Monoclinic SrH2SnO2BrCl from first principles

SrH2SnO2BrCl was derived from SrH2PbO2Br2 (Cm) by replacing 50% of the Br by Cl in an ordered pattern, then replacing Pb by Sn.

The geometry is from r2SCAN (our DFT code, 500 eV cutoff) under symmetry constraints. Single-point runs followed with G0W0@PBEsol (VASP). Values from PBEsol (our DFT code) follow a separate relaxation.

Computing times, on virtual CPUs of a shared AMD EPYC server
Method | k-points | One run
r2SCAN (our DFT code) | 7×7×4 | 62 s on 1 CPU
PBEsol (our DFT code) | 7×7×4 | 48 s on 1 CPU
r2SCAN (our DFT code, second run) | 7×7×4 | 34 s on 1 CPU
rMGGAC (VASP) | 7×7×4 | not given
HSE06 (our DFT code) | 4×4×2 | 46 s on 1 CPU
DD-r2SCANH (our DFT code) | 4×4×2 | 73 s on 1 CPU
G0W0@PBEsol (VASP) | 4×4×3 | not given
evGW0@r2SCAN (VASP) | 3×3×3 | not given
G0W0+BSE (VASP) | 7×7×4 | not given
One run is the wall time to compute the 8-atom cell from scratch, at fixed geometry with those k-points, plus any analysis of its bands, orbitals and charges, which differs between methods. One run of DD-r2SCANH (our DFT code) leaves out the run for its permittivity. The time of a method with +BSE in its name includes its semilocal bands and screening, but not the run whose gap it borrows.

The G0W0@PBEsol gap is rough, as its basis and k-mesh aren't fully converged. The formation energy's elemental references include the Br2 molecule.

The crystal is monoclinic (Cm). Its primitive cell in extended XYZ format, in Å:
8
Lattice="5.7319 -1.9953 0.0444 5.7319 1.9953 0.0444 -3.2536 0 6.3974" pbc="T T T"
H -1.532 0 3.789
H 0.768 0 5.412
O 1.734 0 5.346
O 9 0 4.137
Cl 5.24 0 2.476
Br 8.266 0 0.158
Sr 0.101 0 0.187
Sn 2.433 0 3.311

Property | r2SCAN | G0W0@PBEsol | PBEsol
Band gap (eV) | 3.12 | 4.28 | 2.57
Formation energy (eV/atom) | −1.739 | n/a | −1.651
Volume per atom (Å³) | 18.36 | n/a | 17.60
Mean static permittivity | 12.9 | n/a | 14.7
Bulk modulus (GPa) | n/a | n/a | 28
Harmonic-mean electron mass (m_e) | 0.736 | n/a | 0.666

In r2SCAN the gap is indirect; the valence edge is mainly Sn s and O p; the conduction edge is mainly Sn p. The self-consistent evGW0@r2SCAN in the program VASP gives a band gap of 4.80 eV. Excitons were added by the Bethe-Salpeter equation (G0W0+BSE, in VASP), on PBEsol bands moved rigidly to the gap of G0W0@PBEsol. In tests, such excitons' binding energies lay up to 35% above those of published calculations. The ions are held still. In a polar crystal their screening weakens the real binding, at times severalfold if it is well under 1 eV. The equation's k-mesh and limited bands can put its refractive index 5% off, or 10% near the absorption edge. Too narrow a borrowed gap puts the excitons too low by as much, and an index too high. In G0W0+BSE, the lowest direct exciton's binding energy is 0.52 eV, the lowest bright exciton's energy is 3.79 eV and the mean refractive index at 589 nm is 2.11. The binding energy counts from the smallest direct gap, and that exciton is bright.

At 0 K, r2SCAN finds no imaginary vibration at the zone centre.